Computed properties of LaIrRhAs2 (P4/nmm)

The starting structure is a calculated one from the Open Quantum Materials Database.

Method
We optimised the atoms and lattice with plane-wave r2SCAN in our DFT code, keeping the symmetry. We then ran the hybrid HSE06 (our DFT code) on the result. For comparison we relaxed it with PBEsol (our DFT code) and the machine-learned potential MACE-MPA-0.

Computing times, on virtual CPUs of a shared AMD EPYC server
Method | k-points | One run
r2SCAN (our DFT code) | 8×8×4 | 73 s on 1 CPU
r2SCAN (VASP) | 8×8×4 | not given
PBEsol (our DFT code) | 8×8×4 | 54 s on 1 CPU
OFR2 (VASP) | 8×8×4 | not given
r2SCAN+D3(BJ)-ATM+SOC (our DFT code) | 8×8×4 | 3.2 min on 2 CPUs
HSE06 (our DFT code) | 8×8×4 | 76 s on 8 CPUs
HISS (our DFT code) | 8×8×4 | 2 min on 8 CPUs
MACE-MPA-0 | n/a | under 1 s on 1 CPU
One run is the wall time to compute the 10-atom cell from scratch, at fixed geometry with those k-points, plus any analysis of its bands, orbitals and charges, which differs between methods.

HSE06 tends to make a metal's bands too wide and its moments too large, so a GGA is often nearer to measurement. The density of states is a broadened average over interpolated bands, and can be 20% or more from the value at the Fermi level itself.

Structure
Tetragonal, P4/nmm (No. 129, origin choice 1), with a = 4.358 Å, c = 9.867 Å
As 2b (0, 0, 1/2), 2c (0, 1/2, 0.135)
Rh 2a (0, 0, 0)
La 2c (1/2, 0, 0.255)
Ir 2c (0, 1/2, 0.385)

Stability
At 0 K, PBEsol finds no imaginary vibration at the zone centre.

Properties
Property | r2SCAN | HSE06 | PBEsol | MACE-MPA-0
Formation energy (eV/atom) | −1.005 | n/a | −0.917 | −0.907
Volume per atom (Å³) | 18.74 | n/a | 18.29 | 19.08
Bulk modulus (GPa) | n/a | n/a | 159 | 130
Density of states at E_F (states/eV per atom) | 0.66 | 0.44 | 0.68 | n/a
Highest phonon at Γ (cm⁻¹) | n/a | n/a | 266 | 193

It has no band gap in r2SCAN. It has none in HSE06 or HISS either.